Crystal record: Ti2MnPt2CuSn2 (P-4m2)

This crystal was modelled from Ti2MnPt2CuAl2 (P-4m2) by replacing Al by Sn.

The geometry is from PBEsol (our DFT code, 420 eV cutoff) under symmetry constraints. Values from the machine-learned potential MACE-MPA-0 and rev-vdW-DF2 (VASP) follow a separate relaxation.

Computing times, on virtual CPUs of a shared AMD EPYC server
Method | k-points | One run
PBEsol (our DFT code) | 8×8×6 | 2 min on 1 CPU
rev-vdW-DF2 (VASP) | 8×8×6 | not given
r2SCAN (our DFT code) | 8×8×6 | 2.1 min on 1 CPU
MACE-MPA-0 | n/a | under 1 s on 1 CPU
One run is the wall time to compute the 8-atom cell from scratch, at fixed geometry with those k-points, plus any analysis of its bands, orbitals and charges, which differs between methods.

The cell's proportions changed by 30% as it relaxed. The formation energy's elemental references include antiferromagnetic fcc Mn. The density of states is a broadened average over interpolated bands, and can be 20% or more from the value at the Fermi level itself. Bulk Ti2MnPt2CuSn2 was computed with parallel spins. At its relaxed geometry under PBEsol, the lower of two antiparallel starts ends within 15 meV per magnetic atom, so the true order is left open.

The crystal is tetragonal (P-4m2). Its primitive cell in fractional coordinates:
a, b, c = 4.06, 4.06, 7.539 Å; α, β, γ = 90°, 90°, 90°
Sn 0 0.5 0.7493
Sn 0.5 0 0.2507
Ti 0 0.5 0.2476
Ti 0.5 0 0.7524
Mn 0 0 0
Cu 0.5 0.5 0.5
Pt 0.5 0.5 0
Pt 0 0 0.5

Formation energy (eV/atom): PBEsol gives −0.434, MACE-MPA-0 gives −0.423, rev-vdW-DF2 gives −0.408
Spin moment per atom (μB): PBEsol gives 0.20, rev-vdW-DF2 gives 0.20
Volume per atom (Å³): PBEsol gives 15.53, MACE-MPA-0 gives 16.12, rev-vdW-DF2 gives 15.89
Bulk modulus (GPa): PBEsol gives 145, MACE-MPA-0 gives 131
Density of states at E_F (states/eV per atom): PBEsol gives 0.62, rev-vdW-DF2 gives 0.65

It has no band gap in PBEsol, and the states at the Fermi level are mainly Ti d and Mn d. MS1 in the program VASP has no result, as it relaxes the crystal to another structure. The hybrid HSE06 in our DFT code has no result, as its electronic state failed the program's own checks.

At 0 K, PBEsol finds no imaginary vibration at the zone centre.